Gd2CoGa4Al4 (P4/mmm)

The starting structure is that of Gd2CoGa8 (P4/mmm), with half of the Ga replaced by Al in one ordered arrangement.

How was it computed?
PBE: plane-wave DFT (VASP), gave the structure
MACE-MPA-0: machine-learned potential, relaxed for itself

Computing times, on virtual CPUs of a shared server
Method | k-points | One run
PBE (VASP) | 8×8×3 | 6.1 min on 16 CPUs
MACE-MPA-0 | n/a | under 1 s on 1 CPU
One run is the wall time to compute the 11-atom cell from scratch, at fixed geometry with those k-points, plus any analysis of its bands, orbitals and charges, which differs between methods.

The density of states is a broadened average over interpolated bands, and can be 20% or more from the value at the Fermi level itself. PBE: Without U the 4f levels lie too near the Fermi level. The spins were started parallel, and another order may lie lower.

What does the calculation predict?
Property | PBE | MACE-MPA-0
Formation energy (eV/atom) | −0.431 | −0.445
Spin moment per atom (μB) | 1.25 | n/a
Volume per atom (Å³) | 18.36 | 18.33
Bulk modulus (GPa) | n/a | 80
Density of states within 0.4 eV of E_F (states/eV per atom) | 0.42 | n/a

It has no band gap in PBE.

What is known of its stability?
At 0 K, MACE-MPA-0 finds no imaginary vibration in a supercell of 44 atoms.

Where are the atoms?
{"space_group": "P4/mmm (No. 123)", "abc_angstrom": [4.255, 4.255, 11.154], "angles": [90, 90, 90], "sites": [["Al", "2e", 0, 0.5, 0.5], ["Al", "2h", 0.5, 0.5, 0.3132], ["Co", "1a", 0, 0, 0], ["Ga", "4i", 0, 0.5, 0.1161], ["Gd", "2g", 0, 0, 0.3021]]}